Relaxed structures: Ni5Al6

Biaxial strain was applied to Ni5Al6 in the (001) plane. Positive strain is tensile. The atoms and the rest of the lattice relaxed, so that the only stress is the imposed one.

Ni5Al6 (Immm), -1% biaxial strain in the (001) plane, relaxed in r2SCAN (VASP):
{"group": "Immm", "cell": {"a": 3.959, "b": 5.703, "c": 11.998}, "sites": [["Al", "4h", 0, 0.2362, 0.5], ["Al", "8l", 0, 0.2566, 0.1615], ["Ni", "2a", 0, 0, 0], ["Ni", "4i", 0, 0, 0.3263], ["Ni", "4j", 0, 0.5, 0.3332]]}

Ni5Al6 (Immm), -1% biaxial strain in the (001) plane, relaxed in PBEsol (VASP):
{"group": "Immm", "cell": {"a": 3.961, "b": 5.7, "c": 12.004}, "sites": [["Al", "4h", 0, 0.236, 0.5], ["Al", "8l", 0, 0.2569, 0.1612], ["Ni", "2a", 0, 0, 0], ["Ni", "4i", 0, 0, 0.326], ["Ni", "4j", 0, 0.5, 0.3331]]}

Ni5Al6 (Immm), +1% biaxial strain in the (001) plane, relaxed in r2SCAN (VASP):
{"group": "Immm", "cell": {"a": 4.039, "b": 5.818, "c": 11.852}, "sites": [["Al", "4h", 0, 0.2367, 0.5], ["Al", "8l", 0, 0.2576, 0.1616], ["Ni", "2a", 0, 0, 0], ["Ni", "4i", 0, 0, 0.3262], ["Ni", "4j", 0, 0.5, 0.3335]]}

Ni5Al6 (Immm), +1% biaxial strain in the (001) plane, relaxed in PBEsol (VASP):
{"group": "Immm", "cell": {"a": 4.042, "b": 5.815, "c": 11.852}, "sites": [["Al", "4h", 0, 0.2366, 0.5], ["Al", "8l", 0, 0.258, 0.1613], ["Ni", "2a", 0, 0, 0], ["Ni", "4i", 0, 0, 0.3259], ["Ni", "4j", 0, 0.5, 0.3334]]}

Ni5Al6 (Immm), +2% biaxial strain in the (001) plane, relaxed in r2SCAN (VASP):
{"group": "Immm", "cell": {"a": 4.079, "b": 5.875, "c": 11.774}, "sites": [["Al", "4h", 0, 0.2369, 0.5], ["Al", "8l", 0, 0.2583, 0.1616], ["Ni", "2a", 0, 0, 0], ["Ni", "4i", 0, 0, 0.3261], ["Ni", "4j", 0, 0.5, 0.3336]]}

Ni5Al6 (Immm), +2% biaxial strain in the (001) plane, relaxed in PBEsol (VASP):
{"group": "Immm", "cell": {"a": 4.082, "b": 5.873, "c": 11.77}, "sites": [["Al", "4h", 0, 0.2368, 0.5], ["Al", "8l", 0, 0.2587, 0.1613], ["Ni", "2a", 0, 0, 0], ["Ni", "4i", 0, 0, 0.3258], ["Ni", "4j", 0, 0.5, 0.3335]]}

Ni5Al6 (Immm), +2% biaxial strain in the (001) plane, other dimensions held, relaxed in r2SCAN (VASP):
{"group": "Immm", "cell": {"a": 4.079, "b": 5.875, "c": 11.927}, "sites": [["Al", "4h", 0, 0.2375, 0.5], ["Al", "8l", 0, 0.257, 0.1621], ["Ni", "2a", 0, 0, 0], ["Ni", "4i", 0, 0, 0.3265], ["Ni", "4j", 0, 0.5, 0.3333]]}

Ni5Al6 (Immm), +2% biaxial strain in the (001) plane, other dimensions held, relaxed in PBEsol (VASP):
{"group": "Immm", "cell": {"a": 4.082, "b": 5.873, "c": 11.929}, "sites": [["Al", "4h", 0, 0.2374, 0.5], ["Al", "8l", 0, 0.2574, 0.1618], ["Ni", "2a", 0, 0, 0], ["Ni", "4i", 0, 0, 0.3263], ["Ni", "4j", 0, 0.5, 0.3332]]}
